Computed properties of ZnSiO3 (Pnc2)

The starting structure is that of Al2O3 (Pbcn), with Al replaced by equal parts of Zn and Si in one ordered arrangement.

Our DFT code relaxed the cell in HSE06, with our DFT code's soft PAW datasets, plane waves to 420 eV, Gaussian smearing of 0.02 eV. A copy was also relaxed with r2SCAN (our DFT code) and the machine-learned potential SevenNet-l3i5+D3(BJ).

Computing times, on virtual CPUs of a shared AMD EPYC server
Method | k-points | One run
HSE06 (our DFT code) | 5×3×5 | 2 min on 2 CPUs
HSE06 (VASP) | 3×2×3 | not given
r2SCAN (our DFT code) | 5×3×5 | 48 s on 1 CPU
r2SCAN+D3(BJ)-ATM (our DFT code) | 5×3×5 | 27 s on 1 CPU
HISS (our DFT code) | 3×2×3 | 80 s on 1 CPU
G0W0@PBEsol (VASP) | 4×3×4 | not given
SevenNet-l3i5+D3(BJ) | n/a | 1 s on 1 CPU
One run is the wall time to compute the 20-atom cell from scratch, at fixed geometry with those k-points, plus any analysis of its bands, orbitals and charges, which differs between methods. Semilocal runs correct the energies, forces and stresses of HSE06 (VASP) for a coarse k-mesh, and a single run's time leaves them out.

The crystal is orthorhombic (Pnc2). Its primitive cell in extended XYZ format, in Å:
20
Lattice="4.9599 0 0 0 7.1984 0 0 0 4.8422" pbc="T T T"
O 4.051 4.937 0.352
O 0.909 2.262 0.352
O 1.814 6.247 1.839
O 3.146 0.951 1.839
O 3.146 2.648 4.26
O 1.814 4.55 4.26
O 0.909 1.337 2.773
O 4.051 5.861 2.773
O 0 0 0.507
O 2.48 3.599 2.304
O 2.48 0 4.726
O 0 3.599 2.928
Si 1.447 0.732 1.205
Si 3.513 6.466 1.205
Si 3.513 4.332 3.626
Si 1.447 2.867 3.626
Zn 3.927 2.67 1.251
Zn 1.032 4.529 1.251
Zn 1.032 6.269 3.672
Zn 3.927 0.929 3.672

At 0 K, PBEsol in our DFT code finds no imaginary vibration at the zone centre.

Property | HSE06 | r2SCAN | SevenNet-l3i5+D3(BJ)
Band gap (eV) | 4.79 | 3.56 | n/a
Formation energy (eV/atom) | −2.089 | −2.207 | −2.057
Volume per atom (Å³) | 8.64 | 8.65 | 8.80
Bulk modulus (GPa) | n/a | n/a | 190
Harmonic-mean electron mass (m_e) | n/a | 0.329 | n/a
Harmonic-mean hole mass (m_e) | n/a | 1.76 | n/a

In HSE06 the gap is indirect; the conduction edge is mainly O s, Zn s and Si s. The hybrid HISS in our DFT code disagrees on the band gap, giving 6.00 eV.